Relaxed structures: Fe5InAl4

In Fe5InAl4, every Fe atom was replaced by Mn or Ru. Each began in the structure of Fe5InAl4, and the atoms and the lattice relaxed within its symmetry.

Fe5InAl4 (P4/mmm), spin-polarized, relaxed in PBEsol (GPAW):
{"group": "P4/mmm", "cell": {"a": 2.848, "c": 15.475}, "sites": [["Al", "2h", 0.5, 0.5, 0.0935], ["Al", "2h", 0.5, 0.5, 0.2751], ["Fe", "1a", 0, 0, 0], ["Fe", "2g", 0, 0, 0.1856], ["Fe", "2g", 0, 0, 0.3763], ["In", "1d", 0.5, 0.5, 0.5]]}

Ru5InAl4 (P4/mmm), held on the lattice of Fe5InAl4, relaxed in PBEsol (GPAW):
{"group": "P4/mmm", "cell": {"a": 2.848, "c": 15.471}, "sites": [["Al", "2h", 0.5, 0.5, 0.0961], ["Al", "2h", 0.5, 0.5, 0.2883], ["In", "1d", 0.5, 0.5, 0.5], ["Ru", "1a", 0, 0, 0], ["Ru", "2g", 0, 0, 0.1921], ["Ru", "2g", 0, 0, 0.3838]]}
